Relaxed structures from a DFT study of S on O's site in Y3Al5O12 (Ia-3d)

They can include metastable forms and reference structures, such as a clean host or a free molecule. Learned potentials proposed many of the starting structures, and made any amorphous part.

A periodic cell (Al20O47SY12), relaxed in r2SCAN:
80
Lattice="6.0052 6.0052 -6.0052 6.0052 6.0052 6.0052 6.0052 -6.0052 -6.0052" pbc="T T T"
O 11.636 0.627 -10.236
Al 10.489 0.005 -9.057
Al 9.037 2.977 -9.001
O 13.24 2.403 -8.662
O 9.374 1.212 -8.415
Al 12.034 3.011 -7.529
O 8.415 3.376 -7.211
O 7.774 -0.363 -6.63
O 6.609 -4.236 -6.395
O 11.367 1.806 -6.44
O 12.621 4.243 -6.396
Al 11.949 -0.044 -6.203
Al 8.985 -1.501 -6.037
Y 9.014 1.493 -5.999
Al 9.014 4.503 -5.992
Y 15.011 4.496 -5.991
Al 5.994 5.994 -5.963
O 6.599 1.776 -5.634
O 10.216 -0.376 -5.485
O 7.805 5.643 -5.399
O 13.792 6.383 -5.402
O 8.403 -2.62 -4.801
O 14.496 2.677 -4.806
O 9.598 3.377 -4.777
Y 6.011 -3.003 -4.523
Al 5.994 2.984 -4.499
Y 11.894 3.197 -4.525
O 6.387 -0.604 -4.238
S 12.588 0.735 -4.222
O 11.633 5.468 -4.217
O 8.646 1.201 -3.614
O 15.355 4.801 -3.609
O 9.384 7.235 -3.614
O 4.787 2.376 -3.369
O 7.224 3.587 -3.385
O 13.217 8.42 -3.367
Al 9.008 -2.997 -3.011
Y 4.542 -0.008 -3.024
Al 7.511 -0.008 -3.019
Al 8.992 2.998 -2.988
Y 7.517 6.003 -3.038
Al 10.497 6.029 -2.985
Y 13.508 6.021 -2.996
Y 10.479 0 -2.909
O 4.823 -2.408 -2.657
O 13.207 3.609 -2.658
O 10.742 2.427 -2.602
O 8.625 -1.222 -2.393
O 9.379 4.79 -2.415
O 2.733 1.176 -2.265
O 5.62 5.357 -1.885
O 6.387 0.607 -1.801
O 11.631 6.613 -1.779
Y 6.005 2.973 -1.522
Al 12.006 2.986 -1.517
Y 11.98 8.981 -1.485
O 8.387 2.626 -1.217
O 3.597 3.379 -1.234
O 9.611 8.633 -1.229
O 7.803 6.368 -0.744
O 4.243 -0.395 -0.581
O 10.219 0.37 -0.596
O 11.409 4.212 -0.379
Al 6.017 0.031 -0.015
Y 3.042 1.516 0.021
Al 9 1.505 -0.001
Y 8.985 4.505 -0.004
Al 11.999 5.996 -0.011
Al 8.976 7.498 -0.016
O 6.609 4.205 0.303
O 5.405 1.804 0.364
O 11.377 10.216 0.416
O 10.196 6.358 0.595
O 9.611 2.63 1.207
Al 6.011 3.036 1.493
O 8.707 4.733 2.473
O 4.789 3.629 2.628
Al 9 8.998 2.996
Al 7.669 5.838 3.341
O 6.357 5.303 4.339

A periodic cell (Al20O47SY12, charge +2), relaxed in r2SCAN:
80
Lattice="6.0052 6.0052 -6.0052 6.0052 6.0052 6.0052 6.0052 -6.0052 -6.0052" pbc="T T T"
O 11.613 0.598 -10.257
Al 10.463 -0.038 -9.089
Al 9.045 2.971 -9.01
Al 9.014 -2.994 -8.829
O 13.243 2.407 -8.651
O 9.366 1.182 -8.437
Al 12.045 3.019 -7.518
O 8.394 3.395 -7.228
O 7.819 -0.356 -6.6
O 6.604 -4.238 -6.394
O 11.377 1.823 -6.404
O 12.665 4.232 -6.362
Al 11.971 -0.016 -6.237
Al 6.017 -0.019 -6.011
Y 8.987 1.511 -6.017
Al 9.001 4.514 -6.006
Y 15.018 4.553 -6.015
Al 9.036 -1.457 -5.949
O 6.589 1.784 -5.63
O 10.294 -0.313 -5.365
O 7.79 5.656 -5.449
O 13.797 6.385 -5.388
O 8.418 -2.601 -4.766
O 14.1 2.136 -4.76
O 9.536 3.382 -4.779
Y 6.014 -3.006 -4.524
Al 5.969 3.002 -4.511
Y 11.741 3.287 -4.515
S 12.945 0.976 -4.299
O 6.388 -0.607 -4.23
O 11.62 5.488 -4.213
O 15.319 4.711 -3.662
O 8.632 1.212 -3.622
O 9.368 7.236 -3.572
O 4.714 2.415 -3.403
O 7.191 3.588 -3.376
O 13.226 8.421 -3.373
Y 7.498 5.968 -3.084
Al 8.993 -2.987 -3
Y 4.567 -0.014 -3.028
Al 7.506 0.008 -3.016
Y 10.452 0.003 -2.962
Al 8.961 2.989 -2.981
Al 10.489 6.029 -2.969
Y 13.489 6.028 -2.991
O 13.211 3.578 -2.679
O 4.824 -2.412 -2.644
O 10.748 2.384 -2.631
O 8.648 -1.187 -2.383
O 9.388 4.767 -2.425
O 2.771 1.203 -2.195
O 5.585 5.357 -1.884
O 6.38 0.62 -1.8
O 11.63 6.623 -1.769
Y 6.001 2.996 -1.507
Al 12.002 2.973 -1.519
Y 12.003 8.983 -1.497
O 8.369 2.628 -1.21
O 3.635 3.424 -1.152
O 9.577 8.677 -1.156
O 7.795 6.305 -0.812
O 4.258 -0.408 -0.57
O 10.189 0.36 -0.616
O 11.422 4.209 -0.39
Al 9.02 7.377 -0.163
Al 6.025 0.048 -0.016
Al 11.987 0.012 0.01
Al 8.991 1.51 0.003
Y 9.011 4.466 -0.01
Y 3.071 1.526 0.09
O 5.416 1.814 0.366
O 6.587 4.268 0.357
O 11.385 10.233 0.367
O 10.208 6.335 0.575
O 9.619 2.63 1.205
Al 6.008 3.038 1.505
O 8.723 4.748 2.485
O 4.78 3.62 2.65
Al 7.75 5.848 3.409
O 6.318 5.374 4.222

A periodic cell (Al20O47SY12, charge +4), relaxed in r2SCAN:
80
Lattice="6.0052 6.0052 -6.0052 6.0052 6.0052 6.0052 6.0052 -6.0052 -6.0052" pbc="T T T"
O 11.632 0.623 -10.257
Al 10.474 0.039 -9.09
Al 9.121 2.896 -9.1
Al 9.068 -2.744 -8.883
O 13.243 2.372 -8.624
O 9.369 1.219 -8.366
Al 12.056 2.962 -7.471
O 8.341 3.627 -7.253
O 7.816 -0.345 -6.618
O 6.647 -4.239 -6.4
O 12.602 4.247 -6.368
O 11.524 1.752 -6.229
Y 14.995 4.567 -6.058
Al 9.009 -1.464 -5.963
Y 8.965 1.511 -5.989
Al 9.052 4.563 -5.898
O 6.593 1.786 -5.636
O 10.275 -0.324 -5.387
O 7.779 5.663 -5.44
O 13.773 6.395 -5.417
O 8.391 -2.579 -4.753
O 9.585 3.366 -4.787
O 14.252 2.297 -4.738
Y 6.026 -3.011 -4.512
Al 5.959 3.006 -4.508
Y 11.815 3.259 -4.471
O 11.563 5.477 -4.265
O 6.388 -0.609 -4.238
O 15.327 4.839 -3.694
O 8.644 1.208 -3.635
O 9.345 7.228 -3.591
O 4.662 2.433 -3.375
O 7.19 3.576 -3.384
O 13.23 8.445 -3.336
Y 4.588 0.004 -3.126
Y 7.481 5.961 -3.053
Al 8.967 -2.984 -2.995
Al 7.51 0.009 -3.019
Y 10.474 -0.024 -2.984
Al 8.972 2.977 -2.979
Al 10.468 6.015 -2.987
Y 13.463 6.091 -3.034
O 13.251 3.635 -2.665
O 4.826 -2.486 -2.601
O 10.786 2.374 -2.643
O 8.639 -1.189 -2.378
O 9.366 4.767 -2.428
O 5.554 5.34 -1.898
O 6.355 0.629 -1.83
O 11.614 6.608 -1.792
Y 6.025 2.97 -1.498
Al 12.027 2.977 -1.513
Y 11.867 8.921 -1.48
O 8.365 2.63 -1.222
O 3.577 3.359 -1.165
O 9.553 8.662 -1.176
O 4.12 -0.295 -0.718
O 7.751 6.299 -0.702
O 10.194 0.352 -0.64
O 11.422 4.202 -0.389
Al 5.936 5.921 -0.252
Al 9.014 7.379 -0.157
Al 6.007 0.061 -0.051
Al 11.961 0.023 0.005
Al 8.991 1.492 -0.04
Y 9.021 4.454 -0.01
Al 12.028 5.968 -0.027
Y 3.023 1.557 0.169
O 5.402 1.813 0.37
O 6.565 4.281 0.386
O 11.36 10.225 0.362
O 10.219 6.347 0.565
O 9.653 2.565 1.174
Al 5.999 3.033 1.516
S 7.441 7.123 2.1
O 8.791 4.659 2.399
O 4.749 3.595 2.64
O 8.373 7.008 3.434
Al 7.933 5.134 3.817
O 6.286 5.356 4.178

A periodic cell (Al20O47SY12, charge -1, atomic moments summing to 0.7 μB), relaxed in r2SCAN:
80
Lattice="6.0052 6.0052 -6.0052 6.0052 6.0052 6.0052 6.0052 -6.0052 -6.0052" pbc="T T T"
O 11.641 0.626 -10.245
Al 10.493 0.005 -9.066
Al 9.034 2.974 -9.007
O 13.238 2.398 -8.681
O 9.381 1.213 -8.434
Al 12.035 3.008 -7.547
O 8.427 3.384 -7.221
O 7.775 -0.367 -6.633
O 11.37 1.794 -6.478
O 6.617 -4.23 -6.399
O 12.612 4.235 -6.415
Al 11.946 -0.047 -6.214
Al 8.984 -1.504 -6.048
Y 9.024 1.496 -5.991
Al 9.012 4.505 -5.998
Y 15.03 4.496 -6.024
Al 5.998 5.997 -5.976
O 6.59 1.777 -5.631
O 10.222 -0.395 -5.504
O 7.807 5.646 -5.399
O 13.791 6.385 -5.418
O 8.402 -2.623 -4.815
O 14.511 2.676 -4.812
O 9.588 3.394 -4.775
Y 6.012 -3.001 -4.538
Al 6.002 2.988 -4.501
Y 11.896 3.167 -4.522
O 6.384 -0.601 -4.245
S 12.568 0.733 -4.235
O 11.623 5.465 -4.229
O 8.626 1.212 -3.61
O 15.367 4.798 -3.611
O 9.382 7.23 -3.628
O 4.797 2.378 -3.37
O 7.226 3.593 -3.382
O 13.224 8.423 -3.392
Y 4.544 -0.004 -3.036
Al 7.507 -0.006 -3.025
Al 8.999 2.998 -2.991
Y 7.522 6.001 -3.045
Al 10.496 6.024 -2.996
Y 13.504 6.015 -3.007
Y 10.486 -0.006 -2.927
O 4.824 -2.405 -2.672
O 10.738 2.444 -2.583
O 13.22 3.601 -2.649
O 8.604 -1.233 -2.414
O 9.375 4.795 -2.414
O 2.74 1.177 -2.272
O 5.624 5.356 -1.893
O 6.382 0.602 -1.806
O 11.623 6.605 -1.786
Y 6.009 2.97 -1.53
Al 12.009 2.994 -1.517
Y 11.976 8.997 -1.498
O 8.382 2.628 -1.219
O 3.602 3.374 -1.239
O 9.602 8.614 -1.249
O 7.803 6.368 -0.756
O 4.241 -0.394 -0.593
O 10.23 0.388 -0.59
O 11.411 4.218 -0.379
Al 6.019 0.017 -0.02
Y 3.042 1.513 0.013
Al 9.002 1.505 -0.008
Y 8.988 4.507 -0.01
Al 12.005 6.004 -0.021
Al 8.976 7.498 -0.023
O 5.407 1.795 0.347
O 6.61 4.2 0.287
O 11.392 10.225 0.425
O 10.197 6.359 0.588
O 9.611 2.631 1.199
Al 6.012 3.026 1.475
O 8.716 4.73 2.469
O 4.782 3.608 2.595
Al 3.004 3.005 2.983
Al 9.006 9.002 2.986
Al 7.676 5.847 3.316
O 6.39 5.313 4.339

A periodic cell (Al20O47SY12, charge +1, atomic moments summing to 0.8 μB), relaxed in r2SCAN:
80
Lattice="6.0052 6.0052 -6.0052 6.0052 6.0052 6.0052 6.0052 -6.0052 -6.0052" pbc="T T T"
O 11.628 0.612 -10.255
Al 10.479 -0.018 -9.084
Al 9.045 2.968 -9.02
O 13.243 2.403 -8.664
O 9.375 1.196 -8.433
Al 12.039 3.012 -7.531
O 8.406 3.391 -7.234
O 7.807 -0.361 -6.623
O 6.601 -4.24 -6.407
O 11.369 1.815 -6.424
O 12.638 4.243 -6.397
Al 11.966 -0.033 -6.229
Al 9.02 -1.486 -6.008
Y 9.003 1.504 -6.018
Al 9.007 4.51 -6.008
Y 15.005 4.498 -6
Al 17.992 6.001 -5.987
O 6.604 1.777 -5.641
O 10.263 -0.349 -5.424
O 7.794 5.649 -5.435
O 13.794 6.378 -5.406
O 8.415 -2.615 -4.797
O 14.393 2.524 -4.779
O 9.566 3.383 -4.784
Y 6.015 -3.007 -4.53
Al 5.992 2.989 -4.514
Y 11.818 3.26 -4.532
S 12.743 0.837 -4.252
O 6.396 -0.611 -4.244
O 11.624 5.489 -4.226
O 15.347 4.758 -3.652
O 8.643 1.204 -3.629
O 9.377 7.234 -3.608
O 4.768 2.389 -3.391
O 7.212 3.594 -3.388
O 13.224 8.417 -3.381
Y 7.509 5.99 -3.066
Al 9.005 -2.997 -3.018
Y 4.56 -0.011 -3.04
Al 7.512 -0.001 -3.026
Y 10.466 -0.013 -2.95
Al 2.989 2.984 -2.968
Al 8.975 2.991 -2.992
Al 10.493 6.032 -2.982
Y 13.507 6.018 -3.004
O 4.824 -2.413 -2.661
O 13.199 3.609 -2.677
O 10.743 2.399 -2.631
O 8.642 -1.207 -2.399
O 9.385 4.779 -2.422
O 2.746 1.179 -2.249
O 5.606 5.367 -1.889
O 6.387 0.615 -1.813
O 11.638 6.612 -1.782
Y 5.995 2.984 -1.53
Al 12.003 2.977 -1.533
Y 11.988 8.975 -1.5
O 8.378 2.626 -1.222
O 3.608 3.397 -1.223
O 9.609 8.647 -1.218
O 7.806 6.354 -0.759
O 4.25 -0.401 -0.586
O 10.2 0.351 -0.615
O 11.418 4.206 -0.396
Al 9.01 7.458 -0.068
Al 6.022 0.042 -0.03
Y 3.053 1.522 0.034
Al 8.996 1.5 -0.013
Y 9.004 4.484 -0.017
Al 12.018 5.986 -0.017
O 6.601 4.235 0.318
O 5.411 1.81 0.352
O 11.382 10.217 0.384
O 10.213 6.344 0.578
O 9.617 2.623 1.192
Al 6.014 3.033 1.486
O 8.714 4.735 2.46
O 4.789 3.625 2.621
Al 7.712 5.821 3.377
O 6.328 5.326 4.275

A periodic cell (Al20O47SY12, charge +3, atomic moments summing to 0.8 μB), relaxed in r2SCAN:
80
Lattice="6.0052 6.0052 -6.0052 6.0052 6.0052 6.0052 6.0052 -6.0052 -6.0052" pbc="T T T"
O 11.64 0.626 -10.241
Al 10.485 0.039 -9.068
Al 9.128 2.895 -9.098
Al 9.026 -2.807 -9.023
O 13.245 2.376 -8.636
O 9.378 1.227 -8.35
Al 12.057 2.962 -7.478
O 8.359 3.646 -7.287
O 7.816 -0.343 -6.612
O 6.63 -4.246 -6.4
O 12.573 4.261 -6.392
O 11.523 1.748 -6.241
Al 9.016 -1.484 -6.011
Y 8.987 1.501 -5.98
Y 14.979 4.529 -6.036
Al 17.96 6.004 -5.975
Al 9.054 4.571 -5.92
O 6.615 1.789 -5.637
O 10.28 -0.343 -5.406
O 7.78 5.656 -5.412
O 13.771 6.395 -5.417
O 8.402 -2.582 -4.774
O 14.425 2.616 -4.77
O 9.601 3.371 -4.81
Y 6.024 -3.01 -4.514
Al 5.973 2.989 -4.493
Y 11.881 3.251 -4.478
O 11.576 5.481 -4.262
O 6.377 -0.607 -4.232
O 15.338 4.867 -3.662
O 8.652 1.201 -3.632
O 9.356 7.231 -3.613
O 4.71 2.393 -3.353
O 7.206 3.576 -3.381
O 13.232 8.453 -3.334
Y 4.574 0.024 -3.115
Al 8.982 -2.988 -3.002
Al 7.509 0.004 -3.019
Y 10.486 -0.024 -2.959
Al 8.984 2.984 -2.986
Y 7.499 5.977 -3.038
Al 10.475 6.02 -2.991
Y 13.474 6.072 -3.023
O 13.22 3.655 -2.65
O 4.83 -2.492 -2.608
O 10.773 2.393 -2.639
O 8.639 -1.196 -2.385
O 9.366 4.778 -2.427
O 5.581 5.348 -1.887
O 6.366 0.631 -1.825
O 11.623 6.598 -1.789
Y 6.01 2.969 -1.51
Al 12.014 2.985 -1.508
Y 11.84 8.907 -1.469
O 8.373 2.634 -1.223
O 3.536 3.328 -1.233
O 9.565 8.635 -1.215
O 4.13 -0.276 -0.714
O 7.767 6.338 -0.66
O 10.198 0.349 -0.631
O 11.414 4.208 -0.375
Al 5.96 5.921 -0.238
Al 6.005 0.062 -0.048
Al 8.993 1.488 -0.04
Y 9.031 4.478 -0.02
Al 12.025 5.976 -0.02
Al 8.981 7.471 -0.036
Y 3.007 1.551 0.136
O 5.401 1.82 0.364
O 6.583 4.268 0.37
O 11.345 10.203 0.4
O 10.219 6.377 0.579
O 9.66 2.557 1.174
Al 6.006 3.032 1.509
S 7.184 6.94 2.191
O 8.815 4.647 2.364
O 4.761 3.607 2.626
O 8.304 6.968 3.423
Al 7.868 5.108 3.731
O 6.255 5.277 4.267

A periodic cell (Al20O47SY12, charge +6), relaxed in r2SCAN:
80
Lattice="6.0052 6.0052 -6.0052 6.0052 6.0052 6.0052 6.0052 -6.0052 -6.0052" pbc="T T T"
O 11.611 0.633 -10.254
Al 10.464 -0.013 -9.102
Al 9.071 2.811 -8.996
Al 9.058 -2.767 -8.831
O 13.188 2.415 -8.64
O 9.366 1.162 -8.363
Al 11.992 3.008 -7.511
O 8.391 3.635 -7.317
O 7.799 -0.363 -6.639
O 6.645 -4.222 -6.354
O 12.577 4.27 -6.384
Al 11.903 -0.082 -6.292
O 11.49 1.763 -6.295
Y 15.05 4.596 -6.067
Y 8.942 1.475 -5.972
Al 8.998 -1.453 -5.95
Al 9.165 4.5 -5.871
O 6.586 1.798 -5.666
O 7.799 5.611 -5.609
O 10.268 -0.316 -5.395
O 13.821 6.415 -5.348
O 9.621 3.305 -4.779
O 8.382 -2.552 -4.729
Y 6.009 -2.973 -4.524
Al 5.945 3.006 -4.525
Y 11.838 3.217 -4.523
O 11.474 5.454 -4.367
O 6.399 -0.596 -4.241
O 15.316 4.785 -3.698
O 8.649 1.193 -3.642
O 9.3 7.226 -3.564
O 4.648 2.411 -3.376
O 7.189 3.574 -3.408
O 13.265 8.498 -3.344
Y 4.639 0.064 -3.154
Y 7.451 5.958 -3.06
Al 8.942 -2.96 -2.966
Al 7.532 -0.004 -3.009
Y 10.494 -0.046 -3.001
Al 8.967 2.932 -3.005
Al 10.46 6.015 -3.023
Y 13.461 6.053 -3.012
O 10.867 2.303 -2.698
O 13.236 3.629 -2.732
O 4.713 -2.382 -2.636
O 9.372 4.739 -2.481
O 8.658 -1.182 -2.35
O 5.554 5.31 -1.919
O 6.358 0.608 -1.807
O 11.614 6.613 -1.845
Al 1.988 -0.57 -1.599
Y 6.023 2.984 -1.51
Al 12.051 2.958 -1.53
Y 11.902 8.979 -1.505
O 8.384 2.606 -1.247
O 9.534 8.68 -1.154
O 3.581 3.361 -1.131
O 3.805 -0.259 -0.995
O 7.742 6.28 -0.719
O 10.181 0.42 -0.608
O 11.424 4.197 -0.438
Y 9.067 4.463 -0.188
Al 9.031 7.346 -0.211
Al 12.029 5.976 -0.062
Al 6.157 0.099 -0.015
Al 11.889 0.054 0.018
Al 8.995 1.554 0.021
Y 3.078 1.617 0.249
O 5.428 1.79 0.372
O 6.557 4.289 0.361
O 11.342 10.248 0.372
O 10.245 6.322 0.513
O 9.547 2.743 1.23
O 8.204 7.936 1.355
Al 6.016 3.054 1.512
O 8.358 5.45 2.205
S 7.599 6.788 2.255
O 4.747 3.577 2.633
O 8.214 7.235 3.603
O 6.287 5.388 4.218

A periodic cell (Al20O47SY12, charge +5, atomic moments summing to 0.8 μB), relaxed in r2SCAN:
80
Lattice="6.0052 6.0052 -6.0052 6.0052 6.0052 6.0052 6.0052 -6.0052 -6.0052" pbc="T T T"
O 11.612 0.654 -10.249
Al 10.468 0.051 -9.085
Al 9.083 -2.731 -8.827
O 13.237 2.392 -8.591
O 9.361 1.226 -8.367
Al 12.025 2.988 -7.473
O 8.274 3.526 -7.225
O 7.818 -0.366 -6.627
O 6.709 -4.238 -6.393
O 12.566 4.288 -6.369
Al 11.895 -0.091 -6.267
O 11.499 1.763 -6.24
Al 5.983 -5.979 -5.979
Y 8.963 1.494 -5.978
Y 15.076 4.556 -6.037
Al 9.005 -1.472 -5.936
Al 8.914 4.506 -5.862
O 6.582 1.768 -5.632
O 10.271 -0.329 -5.38
O 13.871 6.392 -5.374
O 7.743 5.64 -5.275
O 14.191 2.283 -4.869
O 9.574 3.366 -4.775
O 8.389 -2.574 -4.72
Y 6.026 -3.011 -4.493
Al 5.953 2.991 -4.507
Y 11.769 3.294 -4.504
O 11.535 5.505 -4.318
O 6.399 -0.61 -4.23
O 15.336 4.826 -3.669
O 8.66 1.194 -3.615
O 9.34 7.239 -3.542
O 4.644 2.425 -3.38
O 7.182 3.542 -3.364
O 13.237 8.414 -3.374
Y 4.588 0.006 -3.159
Al 15.082 8.916 -3.091
Al 8.973 -2.961 -2.974
Al 7.523 -0.002 -2.998
Y 10.512 -0.045 -2.963
Al 8.964 2.95 -2.97
Y 7.459 5.956 -3.032
Al 10.468 6.012 -2.99
Y 13.484 6.088 -2.999
O 10.85 2.33 -2.674
O 13.251 3.608 -2.719
O 4.786 -2.447 -2.595
O 9.377 4.75 -2.423
O 8.658 -1.182 -2.341
Al 2.064 -0.804 -2.048
O 5.542 5.333 -1.9
O 6.33 0.589 -1.795
O 11.62 6.596 -1.799
Y 6.011 2.963 -1.506
Al 12.06 2.963 -1.515
Y 11.93 8.949 -1.5
O 8.387 2.602 -1.214
O 9.602 8.687 -1.198
O 3.575 3.334 -1.122
O 3.563 -0.296 -1.044
O 7.735 6.294 -0.658
O 10.245 0.361 -0.637
O 11.436 4.185 -0.396
Al 9.06 7.364 -0.277
Al 6.208 0.106 0.004
Al 9.061 1.502 -0.023
Y 9.021 4.44 -0.022
Al 12.037 5.959 -0.033
Y 3.022 1.55 0.243
O 5.414 1.766 0.362
O 6.551 4.269 0.364
O 11.372 10.225 0.373
O 10.21 6.344 0.54
O 9.658 2.613 1.186
Al 6.002 3.027 1.509
S 7.589 7.088 1.947
O 8.711 4.736 2.406
O 4.77 3.608 2.636
O 8.342 7.176 3.269
O 6.382 5.396 4.224

A periodic cell (Al20O47SY12, charge +4), relaxed in r2SCAN:
80
Lattice="6.0052 6.0052 -6.0052 6.0052 6.0052 6.0052 6.0052 -6.0052 -6.0052" pbc="T T T"
O 11.625 0.651 -10.237
Al 10.48 0.036 -9.076
Al 9.101 2.922 -9.075
Al 9.055 -2.796 -8.863
O 13.263 2.413 -8.597
O 9.376 1.218 -8.358
Al 12.059 2.997 -7.46
O 8.282 3.537 -7.238
O 7.836 -0.35 -6.61
O 6.701 -4.224 -6.377
O 12.574 4.307 -6.365
O 11.543 1.769 -6.229
Al 5.996 -5.971 -5.974
Al 6.041 -0.03 -6.03
Y 8.982 1.503 -5.978
Y 15.076 4.544 -6.023
Al 9.035 -1.462 -5.95
Al 8.928 4.523 -5.893
O 6.606 1.785 -5.628
O 10.3 -0.317 -5.38
O 13.887 6.401 -5.374
O 7.759 5.655 -5.285
O 14.231 2.369 -4.864
O 9.588 3.385 -4.794
O 8.415 -2.557 -4.725
Y 6.032 -2.992 -4.485
Al 5.977 3.005 -4.504
Y 11.805 3.286 -4.475
O 11.563 5.522 -4.306
O 6.41 -0.595 -4.225
O 15.348 4.81 -3.659
O 8.669 1.209 -3.61
O 9.365 7.254 -3.557
O 4.682 2.431 -3.379
O 7.205 3.561 -3.365
O 13.25 8.413 -3.373
Y 4.589 0.039 -3.168
Al 9 -2.955 -2.973
Al 7.53 0.009 -2.994
Y 10.534 -0.01 -2.961
Al 8.988 2.977 -2.962
Y 7.484 5.974 -3.027
Al 10.489 6.03 -2.984
Y 13.494 6.078 -2.991
O 13.242 3.656 -2.675
O 4.819 -2.467 -2.58
O 10.812 2.379 -2.63
O 9.394 4.771 -2.427
O 8.677 -1.168 -2.341
Al 2.091 -0.73 -2.092
O 5.563 5.34 -1.887
O 6.346 0.605 -1.79
O 11.642 6.608 -1.791
Y 6.019 2.98 -1.509
Al 12.053 2.983 -1.497
Y 11.951 8.956 -1.498
O 8.389 2.622 -1.203
O 9.616 8.68 -1.194
O 3.58 3.337 -1.142
O 3.611 -0.272 -1.037
O 7.769 6.3 -0.722
O 10.253 0.361 -0.631
O 11.44 4.206 -0.375
Al 5.951 5.929 -0.247
Al 9.038 7.395 -0.207
Al 6.213 0.116 0.01
Al 9.074 1.514 -0.022
Y 9.022 4.462 0.015
Y 3.023 1.559 0.228
O 5.424 1.784 0.361
O 6.576 4.272 0.368
O 11.393 10.235 0.37
O 10.227 6.36 0.544
O 9.682 2.604 1.196
Al 6.021 3.033 1.512
S 7.447 7.174 1.975
O 8.774 4.697 2.418
O 4.792 3.626 2.64
O 8.374 7.171 3.284
O 6.4 5.415 4.218

A periodic cell (Al20O47SY12, charge +3, atomic moments summing to 0.8 μB), relaxed in r2SCAN:
80
Lattice="6.0052 6.0052 -6.0052 6.0052 6.0052 6.0052 6.0052 -6.0052 -6.0052" pbc="T T T"
O 11.668 0.604 -10.26
Al 10.53 -0.069 -9.068
Al 9.074 2.801 -8.982
O 13.213 2.395 -8.694
O 9.44 1.131 -8.393
Al 12.018 2.993 -7.544
O 8.467 3.393 -7.317
O 7.824 -0.358 -6.602
O 12.656 4.225 -6.442
O 11.499 1.771 -6.331
Al 9.081 4.52 -6.111
Al 9.05 -1.459 -5.994
Al 6.031 0.001 -6.021
Y 9.006 1.509 -5.998
Y 14.974 4.477 -6.006
Al 17.779 5.899 -5.914
O 7.825 5.771 -5.843
O 6.64 1.786 -5.667
O 10.316 -0.329 -5.389
O 13.798 6.362 -5.375
O 8.411 -2.623 -4.812
O 14.392 2.54 -4.763
O 9.602 3.415 -4.848
Y 6.042 -2.986 -4.569
Y 11.978 3.196 -4.56
Al 6.02 2.96 -4.515
O 6.356 -0.63 -4.24
O 11.665 5.411 -4.24
O 8.631 1.202 -3.667
O 15.382 4.752 -3.644
O 9.396 7.206 -3.605
O 4.812 2.373 -3.378
O 7.255 3.641 -3.446
O 13.29 8.441 -3.375
Al 7.498 -0.007 -3.051
Al 9.011 2.979 -3.078
Al 9 -2.998 -3.007
Y 10.433 -0.076 -3.006
Y 4.511 0.051 -3.015
Al 3.058 3.023 -2.955
Y 7.545 6.013 -3.028
Al 10.545 6.003 -3.011
Y 13.531 5.982 -2.99
O 10.839 2.324 -2.781
O 4.761 -2.405 -2.69
O 13.241 3.608 -2.661
O 9.426 4.759 -2.456
O 8.639 -1.215 -2.429
O 2.845 1.304 -2.105
O 5.68 5.367 -1.888
O 6.399 0.62 -1.831
O 11.669 6.601 -1.805
Y 6.078 2.976 -1.557
Al 11.956 3.041 -1.602
Y 11.998 8.976 -1.517
O 8.45 2.615 -1.278
O 3.73 3.46 -1.183
O 9.611 8.649 -1.241
O 7.832 6.362 -0.729
O 4.334 -0.382 -0.613
O 10.137 0.356 -0.568
O 12.536 1.702 -0.602
O 11.414 4.199 -0.416
Y 9.073 4.507 -0.158
Al 6.006 5.946 -0.21
Al 6.081 0.006 -0.049
Al 8.957 1.518 0.01
Al 9.035 7.491 -0.045
Y 3.358 1.61 0.148
O 6.647 4.222 0.279
O 5.539 1.795 0.362
O 11.343 10.171 0.423
O 10.247 6.36 0.565
O 9.564 2.703 1.214
Al 6.095 3.046 1.482
S 7.153 6.298 2.02
O 8.328 5.247 2.132
O 4.8 3.579 2.569
O 6.159 5.29 4.304
Al 7.408 6.496 4.383

A periodic cell (Al20O47SY12, charge +3, atomic moments summing to 0.8 μB), relaxed in r2SCAN:
80
Lattice="6.0052 6.0052 -6.0052 6.0052 6.0052 6.0052 6.0052 -6.0052 -6.0052" pbc="T T T"
Al 12 0.021 -11.959
O 11.64 0.656 -10.224
Al 10.497 0.038 -9.059
Al 9.101 2.916 -9.077
O 13.262 2.417 -8.607
O 9.389 1.224 -8.35
Al 12.053 2.998 -7.469
O 8.3 3.522 -7.241
O 7.839 -0.347 -6.609
O 6.686 -4.222 -6.381
O 12.535 4.32 -6.387
O 11.529 1.769 -6.247
Al 9.042 -1.485 -6.004
Al 6.038 -0.02 -6.028
Y 9.003 1.497 -5.973
Y 15.069 4.524 -6.022
Al 8.93 4.519 -5.895
O 6.621 1.781 -5.626
O 10.305 -0.342 -5.403
O 13.888 6.401 -5.382
O 7.765 5.653 -5.272
O 14.417 2.657 -4.831
O 9.611 3.388 -4.797
O 8.43 -2.558 -4.746
Y 6.034 -2.988 -4.487
Al 5.987 2.993 -4.498
Y 11.874 3.272 -4.483
O 11.578 5.526 -4.302
O 6.409 -0.595 -4.223
O 8.679 1.205 -3.61
O 15.366 4.84 -3.637
O 9.379 7.258 -3.586
O 4.72 2.396 -3.368
O 7.213 3.564 -3.365
O 13.25 8.405 -3.375
Y 4.58 0.048 -3.175
Al 9.013 -2.963 -2.975
Al 7.536 0.007 -2.995
Al 8.996 2.989 -2.964
Al 15.007 3.147 -3.024
Y 7.509 5.998 -3.004
Al 10.498 6.039 -2.984
Y 13.508 6.063 -2.985
Y 10.546 -0.007 -2.937
O 13.213 3.68 -2.664
O 4.82 -2.472 -2.594
O 10.789 2.409 -2.62
O 9.391 4.789 -2.424
O 8.68 -1.176 -2.35
O 5.592 5.35 -1.874
O 6.351 0.607 -1.793
O 11.656 6.6 -1.788
Y 6.004 2.979 -1.518
Al 12.04 2.998 -1.498
Y 11.941 8.943 -1.487
O 8.392 2.63 -1.205
O 3.537 3.306 -1.223
O 9.626 8.65 -1.218
O 3.595 -0.277 -1.055
O 7.782 6.347 -0.677
O 10.27 0.374 -0.628
O 11.436 4.215 -0.362
Al 5.978 5.931 -0.226
Al 8.998 7.49 -0.061
Al 6.215 0.119 0.01
Al 9.076 1.515 -0.03
Y 9.025 4.492 0.004
Y 3.008 1.562 0.194
O 5.414 1.784 0.351
O 6.592 4.252 0.35
O 11.386 10.223 0.395
O 10.223 6.38 0.565
O 9.686 2.602 1.191
Al 6.028 3.027 1.504
S 7.144 6.972 2.088
O 8.781 4.678 2.409
O 4.806 3.629 2.633
O 8.29 7.109 3.251
Al 8.079 5.271 3.893
O 6.391 5.352 4.287
